In3Ga3P4Sb2 (Cm)

In3Ga3P4Sb2 was derived from In3Ga3As4Sb2 (Cm; itself made from GaAs by substitution) by replacing As by P.

PBEsol: plane-wave DFT (VASP), gave the structure
r2SCANh: hybrid DFT (VASP), at the PBEsol geometry
PET-MAD-S 1.6+D3(BJ): machine-learned potential, relaxed for itself

Computing times, on virtual CPUs of a shared server
Method | k-points | One run
PBEsol (VASP) | 6×6×3 | not given
r2SCAN (GPAW) | 6×6×3 | 24 min on 8 CPUs
r2SCANh (VASP) | 4×4×2 | not given
PET-MAD-S 1.6+D3(BJ) | n/a | under 1 s on 1 CPU
One run is the wall time to compute the 12-atom cell from scratch, at fixed geometry with those k-points, plus any analysis of its bands, orbitals and charges, which differs between methods.

The formation energy's elemental references include orthorhombic P.

Band gap (eV): PBEsol gives 0.17, r2SCANh gives 1.07
Formation energy (eV/atom): PBEsol gives −0.177, PET-MAD-S 1.6+D3(BJ) gives −0.303
Volume per atom (Å³): PBEsol gives 25.38, PET-MAD-S 1.6+D3(BJ) gives 25.24
Bulk modulus (GPa): PET-MAD-S 1.6+D3(BJ) gives 63

The PBEsol gap is so narrow that the bands may be crossed or inverted. Local-orbital vdW-DF in the program SIESTA disagrees on the volume per atom, giving 28.25 Å³. Local-orbital revPBE+D3(BJ) in the program CP2K has no result, as it failed a test of convergence.

At 0 K, PET-MAD-S 1.6+D3(BJ) finds no imaginary vibration in a supercell of 24 atoms.

The crystal is monoclinic (Cm). Its primitive cell in POSCAR format:
In3Ga3P4Sb2
1.0
0 -4.1602 0
-7.6793 2.0801 0.014
2.717 0 -9.5395
Ga P In Sb
3 4 3 2
Direct
0.5527 0.1053 0.0861
0.9551 0.9102 0.4093
0.6087 0.2173 0.7251
0.6712 0.3424 0.9714
0.4065 0.8131 0.926
0.0229 0.0458 0.6551
0.7289 0.4577 0.6171
0.8919 0.7839 0.7735
0.2737 0.5473 0.0399
0.219 0.438 0.4681
0.3534 0.7067 0.3329
0.0641 0.1282 0.2474